Crystal record: CaLa2Ru (R-3m)

CaLa2Ru was built from CaLa2Ir (R-3m) by replacing Ir by Ru.

We optimised the atoms and lattice with plane-wave r2SCAN in our DFT code, keeping the symmetry. For comparison we relaxed it with the hybrid HSE06 (our DFT code), PBEsol (our DFT code) and the machine-learned potential PET-OMat-S.

Computing times, on virtual CPUs of a shared AMD EPYC server
Method | k-points | One run
r2SCAN (our DFT code) | 10×10×10 | 85 s on 1 CPU
r2SCAN (VASP) | 10×10×10 | not given
PBEsol (our DFT code) | 10×10×10 | 51 s on 1 CPU
r2SCAN+rVV10 (VASP) | 10×10×10 | not given
MS-PBEl (VASP) | 10×10×10 | not given
HSE06 (our DFT code) | 8×8×8 | 36 s on 8 CPUs
PET-OMat-S | n/a | under 1 s on 1 CPU
One run is the wall time to compute the 4-atom cell from scratch, at fixed geometry with those k-points, plus any analysis of its bands, orbitals and charges, which differs between methods.

The Fermi velocity is from interpolated bands, which at times puts it 10 to 20% too low. HSE06 tends to make a metal's bands too wide and its moments too large, so a GGA is often nearer to measurement. The density of states is a broadened average over interpolated bands, and can be 20% or more from the value at the Fermi level itself.

data_CaLa2Ru
_symmetry_space_group_name_H-M 'R-3m'
_symmetry_Int_Tables_number 166
_cell_length_a 4.109
_cell_length_b 4.109
_cell_length_c 29.612
_cell_angle_alpha 90
_cell_angle_beta 90
_cell_angle_gamma 120
loop_
_atom_site_label
_atom_site_fract_x
_atom_site_fract_y
_atom_site_fract_z
Ca1 0 0 0
La1 0 0 0.2181
Ru1 0 0 0.5

Property | r2SCAN | HSE06 | PBEsol | PET-OMat-S
Formation energy (eV/atom) | −0.158 | −0.192 | −0.090 | −0.135
Volume per atom (Å³) | 36.09 | 36.24 | 33.86 | 35.88
Bulk modulus (GPa) | n/a | 25 | 25 | 21
Density of states at E_F (states/eV per atom) | 0.74 | 0.57 | 0.73 | n/a
Shear modulus (GPa) | n/a | 11 | 12 | 10
Debye temperature from elasticity (K) | n/a | 155 | 155 | 143
Highest phonon at Γ (cm⁻¹) | 134 | 137 | 137 | 132
Mean Fermi velocity (10⁵ m/s) | 3.2 | 2.9 | 2.7 | n/a

It has no band gap in r2SCAN. It has none in HSE06 either.

At 0 K, r2SCAN finds a vibration that is very soft or unstable, though PBEsol finds no imaginary vibration at the zone centre.